Relaxed structures: Mo2S3Se

Sheets with different numbers of (100) layers were taken from layered Mo2S3Se, stacked as in the bulk. Indices refer to the conventional cell of the ordered crystal (C2/m). On the hexagonal axes of the simpler crystal in which S and Se aren't told apart, (100) is of the type {0001}. Each sheet stands free in vacuum, and its atoms and in-plane lattice relaxed.

Mo2S3Se (C2/m), relaxed in PBE+D3(BJ) (VASP):
{"group": "C2/m", "cell": {"a": 25.151, "b": 3.18, "c": 5.503, "beta": 102.21}, "sites": [["Mo", "4i", 0.1219, 0, 0.4483], ["Mo", "4i", 0.122, 0.5, 0.9541], ["S", "4i", 0.0584, 0.5, 0.2234], ["S", "4i", 0.0596, 0, 0.724], ["S", "4i", 0.1853, 0.5, 0.3463], ["Se", "4i", 0.1919, 0, 0.8512]]}

A sheet of Mo2S3Se (C2/m), 2 layers, relaxed in PBE+D3(BJ) (VASP):
12
Lattice="5.507 0 0 0 3.182 0 0 0 22.4212" pbc="T T F"
S 1.836 0 6.514
S 4.588 1.591 6.483
Mo 3.686 0 8.048
Mo 0.902 1.591 8.051
S 4.585 1.591 9.606
Se 1.84 0 9.771
Se 0.808 1.591 12.65
S 3.57 0 12.815
Mo 1.746 0 14.37
Mo 4.469 1.591 14.373
S 3.568 0 15.939
S 0.812 1.591 15.907
